Relaxed structures: Al2CS

In Al2CS, every Al atom was replaced by Ga or In. Each began in the structure of Al2CS, and the atoms and the lattice relaxed within its symmetry.

Al2CS (P-4m2), relaxed in SCAN (GPAW):
{"group": "P-4m2", "cell": {"a": 3.44, "c": 5.126}, "sites": [["Al", "2g", 0, 0.5, 0.1885], ["C", "1a", 0, 0, 0], ["S", "1c", 0.5, 0.5, 0.5]]}

Ga2CS (P-4m2), relaxed in SCAN (GPAW):
{"group": "P-4m2", "cell": {"a": 3.512, "c": 5.202}, "sites": [["C", "1a", 0, 0, 0], ["Ga", "2g", 0, 0.5, 0.1912], ["S", "1c", 0.5, 0.5, 0.5]]}

In2CS (P-4m2), relaxed in SCAN (GPAW):
{"group": "P-4m2", "cell": {"a": 3.819, "c": 5.643}, "sites": [["C", "1a", 0, 0, 0], ["In", "2g", 0, 0.5, 0.1924], ["S", "1c", 0.5, 0.5, 0.5]]}

Ga2CS (P-4m2), held on the lattice of Al2CS, relaxed in SCAN (GPAW):
{"group": "P-4m2", "cell": {"a": 3.44, "c": 5.126}, "sites": [["C", "1a", 0, 0, 0], ["Ga", "2g", 0, 0.5, 0.1921], ["S", "1c", 0.5, 0.5, 0.5]]}
